Relaxed structures: Rb3NbO8

One point defect at a time was put into Rb3NbO8: O vacancy (5-fold site); Rb vacancy (8-fold site); H interstitial. The perfect cell has 24 atoms. Its lattice was held, and the atoms relaxed.

A neutral O vacancy (5-fold site) in Rb3NbO8 (I-42m), 24-atom cell, relaxed in PBE (GPAW):
23
Lattice="-7.1764 0 0 0 -7.1764 0 0 0 8.2675" pbc="T T T"
Nb -0.054 -7.122 0.048
O -5.635 -5.764 0.254
O -1.412 -1.542 0.254
O -6.302 -6.138 1.534
O -1.039 -0.874 1.534
Rb -7.173 -3.487 2.163
Rb -3.689 -0.003 2.163
O -4.499 -2.677 2.62
O -2.572 -4.605 2.711
O -5.027 -2.149 3.915
Rb -0.021 -7.156 4.14
O -2.113 -5.063 4.059
Nb -3.571 -3.605 4.151
O -5.036 -5.054 4.312
O -2.123 -2.14 4.312
O -4.562 -4.543 5.634
O -2.633 -2.615 5.634
Rb -7.167 -3.551 6.3
Rb -3.625 -0.01 6.3
O -6.378 -0.798 6.674
O -1.212 -5.965 7.573
O -5.74 -1.437 7.881
Rb -3.572 -3.605 8.264

A neutral Rb vacancy (8-fold site) in Rb3NbO8 (I-42m), 24-atom cell, spin-polarized, relaxed in PBE (GPAW):
{"group": "P-42m", "cell": {"a": 7.176, "c": 8.268}, "sites": [["Nb", "1a", 0, 0, 0], ["Nb", "1b", 0.5, 0.5, 0.5], ["O", "4n", 0.1417, 0.1417, 0.1707], ["O", "4n", 0.203, 0.203, 0.0101], ["O", "4n", 0.2979, 0.2979, 0.5212], ["O", "4n", 0.3663, 0.3663, 0.6797], ["Rb", "1d", 0.5, 0.5, 0], ["Rb", "4m", 0, 0.5, 0.2758]]}
